Tetragonal Y2TaBiO8 from first principles

This crystal was modelled from YVO4 (I41/amd) by replacing V by Bi, then replacing 50% of the Bi by Ta in an ordered pattern.

How was it computed?
Structure relaxed by HSE06 in the program VASP. Relaxed separately: r2SCAN (VASP) and the machine-learned potential MACE-MPA-0.

Computing times, on virtual CPUs of a shared Intel Xeon server
Method | k-points | One run
HSE06 (VASP) | 3×3×3 | 13 min on 16 CPUs
r2SCAN (VASP) | 5×5×5 | 5.8 min on 1 CPU
r2SCAN+rVV10 (VASP) | 5×5×5 | 11 min on 1 CPU
TASK (VASP) | 5×5×5 | 7.4 min on 1 CPU
M08-SO (VASP) | 3×3×3 | 9.6 min on 16 CPUs
HSE06+BSE (VASP) | 5×5×5 | 24 min on 16 CPUs
MACE-MPA-0 | n/a | under 1 s on 1 CPU
One run is the wall time to compute the 12-atom cell from scratch, at fixed geometry with those k-points, plus any analysis of its bands, orbitals and charges, which differs between methods. Semilocal runs correct the energies, forces and stresses of HSE06 (VASP) for a coarse k-mesh, and a single run's time leaves them out. The time of a method with +BSE in its name includes its semilocal bands and screening, but not the run whose gap it borrows.

Spin-orbit coupling is left out of the properties listed below, though the crystal holds Bi. The HSE06 k-mesh is coarse, which can put its gap about 0.05 eV off.

What does the calculation predict?
Band gap (eV): HSE06 gives 3.50, r2SCAN gives 2.21
Formation energy (eV/atom): HSE06 gives −2.602, r2SCAN gives −2.747, MACE-MPA-0 gives −2.659
Volume per atom (Å³): HSE06 gives 15.05, r2SCAN gives 15.15, MACE-MPA-0 gives 15.75
Bulk modulus (GPa): MACE-MPA-0 gives 116

In HSE06 the conduction edge is mainly O p and Bi s. M08-SO typically makes a semiconductor's gap 1.7 eV too wide. The hybrid M08-SO in the program VASP disagrees on the band gap, giving 6.55 eV. Excitons were added by the Bethe-Salpeter equation (HSE06+BSE, in VASP), on r2SCAN bands moved rigidly to the gap of HSE06. In tests, such excitons' binding energies lay 10 to 90% above those of published calculations. The ions are held still. In a polar crystal their screening weakens the real binding, at times severalfold if it is well under 1 eV. HSE06's gap is often 1 to 3 eV too narrow in a wide-gap crystal, and about 1 eV in a thin film, which puts the excitons too low by as much, and an index up to 15% too high. In HSE06+BSE, the lowest direct exciton's binding energy is 1.29 eV and the lowest bright exciton's energy is 2.53 eV. The binding energy counts from the smallest direct gap, and that exciton is dark or weak.

What is known of its stability?
At 0 K, MACE-MPA-0 finds no imaginary vibration at the zone centre. Its HSE06 energy of mixing from YBiO4 and YTaO4 in the I41/amd structure is +7 meV/atom.

Where are the atoms?
The crystal is tetragonal (I-4m2). Its primitive cell in fractional coordinates:
a, b, c = 6.174, 6.174, 6.174 Å; α, β, γ = 107.73°, 107.73°, 113.01°
O 0.1307 0.321 0.8096
O 0.6455 0.9527 0.6928
O 0.0473 0.74 0.6928
O 0.679 0.4886 0.8096
O 0.5114 0.321 0.1904
O 0.26 0.9527 0.3072
O 0.0473 0.3545 0.3072
O 0.679 0.8693 0.1904
Ta 0.5 0.5 0
Bi 0.25 0.75 0.5
Y 0.75 0.25 0.5
Y 0 0 0